Relaxed structures: Sc6NiPt3Cu6

Hydrostatic pressure was applied to Sc6NiPt3Cu6. The atoms and the lattice relaxed at each pressure.

Sc6NiPt3Cu6 (P-6), at 1.5 GPa, relaxed in r2SCAN (VASP):
{"group": "P-6", "cell": {"a": 6.573, "c": 7.076}, "sites": [["Cu", "3j", 0.4488, 0.1133, 0], ["Cu", "3k", 0.4375, 0.1119, 0.5], ["Ni", "1b", 0, 0, 0.5], ["Pt", "1a", 0, 0, 0], ["Pt", "1c", "1/3", "2/3", 0], ["Pt", "1d", "1/3", "2/3", 0.5], ["Sc", "6l", 0.0511, 0.7232, 0.2553]]}

Sc6NiPt3Cu6 (P-6), at 1.5 GPa, relaxed in PBEsol (VASP):
{"group": "P-6", "cell": {"a": 6.526, "c": 7.007}, "sites": [["Cu", "3j", 0.4477, 0.1124, 0], ["Cu", "3k", 0.437, 0.111, 0.5], ["Ni", "1b", 0, 0, 0.5], ["Pt", "1a", 0, 0, 0], ["Pt", "1c", "1/3", "2/3", 0], ["Pt", "1d", "1/3", "2/3", 0.5], ["Sc", "6l", 0.0505, 0.7225, 0.255]]}

Sc6NiPt3Cu6 (P-6), at 3 GPa, relaxed in r2SCAN (VASP):
{"group": "P-6", "cell": {"a": 6.547, "c": 7.046}, "sites": [["Cu", "3j", 0.4489, 0.1133, 0], ["Cu", "3k", 0.4377, 0.112, 0.5], ["Ni", "1b", 0, 0, 0.5], ["Pt", "1a", 0, 0, 0], ["Pt", "1c", "1/3", "2/3", 0], ["Pt", "1d", "1/3", "2/3", 0.5], ["Sc", "6l", 0.0497, 0.722, 0.2553]]}

Sc6NiPt3Cu6 (P-6), at 3 GPa, relaxed in PBEsol (VASP):
{"group": "P-6", "cell": {"a": 6.503, "c": 6.974}, "sites": [["Cu", "3j", 0.4478, 0.1124, 0], ["Cu", "3k", 0.4372, 0.111, 0.5], ["Ni", "1b", 0, 0, 0.5], ["Pt", "1a", 0, 0, 0], ["Pt", "1c", "1/3", "2/3", 0], ["Pt", "1d", "1/3", "2/3", 0.5], ["Sc", "6l", 0.0493, 0.7215, 0.2551]]}

Sc6NiPt3Cu6 (P-6), at 6 GPa, relaxed in r2SCAN (VASP) (doubtful):
{"group": "P-6", "cell": {"a": 6.499, "c": 6.992}, "sites": [["Cu", "3j", 0.4489, 0.1133, 0], ["Cu", "3k", 0.4378, 0.112, 0.5], ["Ni", "1b", 0, 0, 0.5], ["Pt", "1a", 0, 0, 0], ["Pt", "1c", "1/3", "2/3", 0], ["Pt", "1d", "1/3", "2/3", 0.5], ["Sc", "6l", 0.0474, 0.7198, 0.2555]]}

Sc6NiPt3Cu6 (P-6), at 6 GPa, relaxed in PBEsol (VASP):
{"group": "P-6", "cell": {"a": 6.461, "c": 6.91}, "sites": [["Cu", "3j", 0.4479, 0.1124, 0], ["Cu", "3k", 0.4374, 0.1111, 0.5], ["Ni", "1b", 0, 0, 0.5], ["Pt", "1a", 0, 0, 0], ["Pt", "1c", "1/3", "2/3", 0], ["Pt", "1d", "1/3", "2/3", 0.5], ["Sc", "6l", 0.0472, 0.7196, 0.2553]]}
